Relaxed structures: NiFe2O4

In NiFe2O4, one Ni atom in 4 was replaced by Cu, Ga or Au. All runs used one cell of 28 atoms, in which the atoms and the lattice relaxed.

NiFe2O4 (Imma), spin-polarized, relaxed in HSE06:
{"group": "Imma", "cell": {"a": 5.928, "b": 5.955, "c": 8.366}, "sites": [["Fe", "4b", 0, 0, 0.5], ["Fe", "4e", 0, 0.25, 0.1292], ["Ni", "4d", 0.25, 0.25, 0.75], ["O", "8h", 0, 0.009, 0.7405], ["O", "8i", 0.2339, 0.25, 0.5022]]}

NiFe2O4 (Imma), spin-polarized, relaxed in HSE12s:
{"group": "Imma", "cell": {"a": 5.9, "b": 5.934, "c": 8.345}, "sites": [["Fe", "4b", 0, 0, 0.5], ["Fe", "4e", 0, 0.25, 0.1296], ["Ni", "4d", 0.25, 0.25, 0.75], ["O", "8h", 0, 0.0086, 0.7398], ["O", "8i", 0.2337, 0.25, 0.5019]]}

Cu substituting for Ni in NiFe2O4 (Imma), 1 in 4, spin-polarized, relaxed in r2SCAN (doubtful):
{"group": "P2/m", "cell": {"a": 5.898, "b": 5.927, "c": 8.446, "beta": 90.23}, "sites": [["Cu", "1a", 0, 0, 0], ["Fe", "2m", 0.2514, 0, 0.3815], ["Fe", "2n", 0.2479, 0.5, 0.1188], ["Fe", "4o", 0.25, 0.2494, 0.7471], ["Ni", "1d", 0.5, 0, 0], ["Ni", "1f", 0, 0.5, 0.5], ["Ni", "1h", 0.5, 0.5, 0.5], ["O", "2m", 0.0193, 0, 0.7389], ["O", "2m", 0.4869, 0, 0.7563], ["O", "2n", 0.0146, 0.5, 0.7456], ["O", "2n", 0.4862, 0.5, 0.7498], ["O", "4o", 0.2417, 0.2357, 0.991], ["O", "4o", 0.2532, 0.2633, 0.5093]]}

Cu substituting for Ni in NiFe2O4 (Imma), 1 in 4, spin-polarized, relaxed in PBEsol (doubtful):
{"group": "P2/m", "cell": {"a": 5.713, "b": 5.631, "c": 8.305, "beta": 90.6}, "sites": [["Cu", "1a", 0, 0, 0], ["Fe", "2m", 0.2531, 0, 0.3866], ["Fe", "2n", 0.2446, 0.5, 0.1148], ["Fe", "4o", 0.2517, 0.2509, 0.7482], ["Ni", "1d", 0.5, 0, 0], ["Ni", "1f", 0, 0.5, 0.5], ["Ni", "1h", 0.5, 0.5, 0.5], ["O", "2m", 0.0303, 0, 0.7365], ["O", "2m", 0.48, 0, 0.7559], ["O", "2n", 0.0214, 0.5, 0.7424], ["O", "2n", 0.4822, 0.5, 0.7463], ["O", "4o", 0.2495, 0.2387, 0.9779], ["O", "4o", 0.2533, 0.2656, 0.5189]]}

Ga substituting for Ni in NiFe2O4 (Imma), 1 in 4, spin-polarized, relaxed in r2SCAN:
{"group": "P2/m", "cell": {"a": 5.962, "b": 5.919, "c": 8.357, "beta": 90.26}, "sites": [["Fe", "2m", 0.2487, 0, 0.3742], ["Fe", "2n", 0.2443, 0.5, 0.1224], ["Fe", "4o", 0.255, 0.2521, 0.7454], ["Ga", "1a", 0, 0, 0], ["Ni", "1d", 0.5, 0, 0], ["Ni", "1f", 0, 0.5, 0.5], ["Ni", "1h", 0.5, 0.5, 0.5], ["O", "2m", 0.0126, 0, 0.7624], ["O", "2m", 0.4881, 0, 0.7548], ["O", "2n", 0.0157, 0.5, 0.7465], ["O", "2n", 0.4901, 0.5, 0.7496], ["O", "4o", 0.2407, 0.2319, 0.9931], ["O", "4o", 0.2497, 0.2609, 0.5067]]}

Ga substituting for Ni in NiFe2O4 (Imma), 1 in 4, spin-polarized, relaxed in PBEsol (doubtful):
{"group": "P2/m", "cell": {"a": 5.778, "b": 5.654, "c": 8.246, "beta": 90.2}, "sites": [["Fe", "2m", 0.2521, 0, 0.6159], ["Fe", "2n", 0.2537, 0.5, 0.8762], ["Fe", "4o", 0.2491, 0.2529, 0.2519], ["Ga", "1a", 0, 0, 0], ["Ni", "1d", 0.5, 0, 0], ["Ni", "1f", 0, 0.5, 0.5], ["Ni", "1h", 0.5, 0.5, 0.5], ["O", "2m", 0.0208, 0, 0.2439], ["O", "2m", 0.4698, 0, 0.2498], ["O", "2n", 0.0202, 0.5, 0.257], ["O", "2n", 0.477, 0.5, 0.2581], ["O", "4o", 0.2449, 0.2373, 0.0194], ["O", "4o", 0.2493, 0.2642, 0.4822]]}

Au substituting for Ni in NiFe2O4 (Imma), 1 in 4, spin-polarized, relaxed in r2SCAN (doubtful: two programs disagree under PBEsol):
{"group": "P2/m", "cell": {"a": 5.933, "b": 5.963, "c": 8.59, "beta": 90.51}, "sites": [["Au", "1h", 0.5, 0.5, 0.5], ["Fe", "2m", 0.2487, 0, 0.3768], ["Fe", "2n", 0.246, 0.5, 0.113], ["Fe", "4o", 0.2476, 0.2496, 0.7603], ["Ni", "1a", 0, 0, 0], ["Ni", "1d", 0.5, 0, 0], ["Ni", "1f", 0, 0.5, 0.5], ["O", "2m", 0.0141, 0, 0.7539], ["O", "2m", 0.4842, 0, 0.7546], ["O", "2n", 0.01, 0.5, 0.7435], ["O", "2n", 0.4705, 0.5, 0.7894], ["O", "4o", 0.2434, 0.232, 0.9925], ["O", "4o", 0.2465, 0.2549, 0.5127]]}

Au substituting for Ni in NiFe2O4 (Imma), 1 in 4, spin-polarized, relaxed in PBEsol (doubtful):
{"group": "P2/m", "cell": {"a": 5.751, "b": 5.653, "c": 8.505, "beta": 91.97}, "sites": [["Au", "1b", 0, 0.5, 0], ["Fe", "2m", 0.243, 0, 0.1188], ["Fe", "2n", 0.2527, 0.5, 0.3912], ["Fe", "4o", 0.2567, 0.2455, 0.7403], ["Ni", "1c", 0, 0, 0.5], ["Ni", "1e", 0.5, 0.5, 0], ["Ni", "1g", 0.5, 0, 0.5], ["O", "2m", 0.0222, 0, 0.738], ["O", "2m", 0.4895, 0, 0.7421], ["O", "2n", 0.0442, 0.5, 0.7102], ["O", "2n", 0.4815, 0.5, 0.7512], ["O", "4o", 0.2537, 0.2491, 0.9652], ["O", "4o", 0.2573, 0.23, 0.5173]]}

Au substituting for Ni in NiFe2O4 (Imma), 1 in 4, spin-polarized, relaxed in HSE12s:
{"group": "P2/m", "cell": {"a": 5.904, "b": 5.96, "c": 8.554, "beta": 90.44}, "sites": [["Au", "1h", 0.5, 0.5, 0.5], ["Fe", "2m", 0.2478, 0, 0.3788], ["Fe", "2n", 0.2486, 0.5, 0.1104], ["Fe", "4o", 0.2473, 0.2498, 0.7575], ["Ni", "1a", 0, 0, 0], ["Ni", "1d", 0.5, 0, 0], ["Ni", "1f", 0, 0.5, 0.5], ["O", "2m", 0.0146, 0, 0.7534], ["O", "2m", 0.4845, 0, 0.752], ["O", "2n", 0.0103, 0.5, 0.7466], ["O", "2n", 0.4697, 0.5, 0.788], ["O", "4o", 0.242, 0.2498, 0.5155], ["O", "4o", 0.2438, 0.2348, 0.9895]]}
